Relaxed structures: ZrTiN2

In ZrTiN2, one Ti atom in 7 was replaced by V, Nb or Pb. All runs used one cell of 28 atoms, in which the atoms and the lattice relaxed.

V substituting for Ti in ZrTiN2 (R-3m), 1 in 7, relaxed in PBEsol (VASP):
{"group": "R-3", "cell": {"a": 8.213, "c": 15.115}, "sites": [["N", "6c", 0, 0, 0.2559], ["N", "18f", 0.0478, 0.8089, 0.9224], ["N", "18f", 0.0484, 0.8099, 0.4108], ["Ti", "18f", 0.0494, 0.8094, 0.6671], ["V", "3a", 0, 0, 0], ["Zr", "3b", 0, 0, 0.5], ["Zr", "18f", 0.0485, 0.8114, 0.1656]]}

Nb substituting for Ti in ZrTiN2 (R-3m), 1 in 7, relaxed in PBEsol (VASP):
{"group": "R-3", "cell": {"a": 8.238, "c": 15.222}, "sites": [["N", "6c", 0, 0, 0.2562], ["N", "18f", 0.0472, 0.8092, 0.4109], ["N", "18f", 0.0488, 0.8054, 0.9213], ["Nb", "3a", 0, 0, 0], ["Ti", "18f", 0.0471, 0.8096, 0.6671], ["Zr", "3b", 0, 0, 0.5], ["Zr", "18f", 0.0484, 0.8105, 0.1667]]}

Pb substituting for Ti in ZrTiN2 (R-3m), 1 in 7, relaxed in PBEsol (VASP):
{"group": "R-3", "cell": {"a": 8.406, "c": 15.235}, "sites": [["N", "6c", 0, 0, 0.2528], ["N", "18f", 0.0461, 0.2373, 0.4123], ["N", "18f", 0.0573, 0.2672, 0.918], ["Pb", "3a", 0, 0, 0], ["Ti", "18f", 0.0401, 0.225, 0.6692], ["Zr", "3b", 0, 0, 0.5], ["Zr", "18f", 0.0563, 0.2388, 0.1654]]}
